Crystal record: PdFe2Pt4Ni5 (Pmm2)

PdFe2Pt4Ni5 was derived from MnFe2Pt4Ni5 (Pmm2; itself made from Ni3Fe by substitution) by replacing Mn by Pd.

We optimised the atoms and lattice with plane-wave LDA in our DFT code, keeping the symmetry. We then ran r2SCAN (our DFT code) on the result. For comparison we relaxed it with the machine-learned potential MACE-MPA-0.

Computing times, on virtual CPUs of a shared Intel Xeon (Granite Rapids) server
Method | k-points | One run
LDA (our DFT code) | 10×9×3 | 95 s on 12 CPUs
r2SCAN (our DFT code) | 10×9×3 | 4.1 min on 4 CPUs
MACE-MPA-0 | n/a | under 1 s on 1 CPU
One run is the wall time to compute the 12-atom cell from scratch, at fixed geometry with those k-points, plus any analysis of its bands, orbitals and charges, which differs between methods.

Bulk PdFe2Pt4Ni5 was computed with parallel spins. At its relaxed geometry under LDA, one antiparallel start ends within 15 meV per magnetic atom, so the true order is left open.

The crystal is orthorhombic, Pmm2 (No. 25), with a = 3.587 Å, b = 3.699 Å, c = 11.086 Å. Its sites are Pd 1a (0, 0, 0.6619); Fe 1a (0, 0, 0.9976), 1a (0, 0, 0.3377); Ni 1b (0, 1/2, 0.1756), 1d (1/2, 1/2, 0.3333), 1c (1/2, 0, 0.4892), 1d (1/2, 1/2, 0.6624), 1c (1/2, 0, 0.8369); Pt 1d (1/2, 1/2, 0.0057), 1c (1/2, 0, 0.1769), 1b (0, 1/2, 0.4920), 1b (0, 1/2, 0.8309).

Formation energy (eV/atom): LDA gives −0.099, MACE-MPA-0 gives −0.137
Spin moment per atom (μB): LDA gives 0.87, r2SCAN gives 1.00
Volume per atom (Å³): LDA gives 12.26, MACE-MPA-0 gives 13.25
Bulk modulus (GPa): MACE-MPA-0 gives 210

It has no band gap in LDA, and the states at the Fermi level are mainly Ni d and Pt d. Local-orbital PBEsol in the program CP2K has no result, as it didn't converge within the allowed steps.

At 0 K, MACE-MPA-0 finds no imaginary vibration in a supercell of 48 atoms.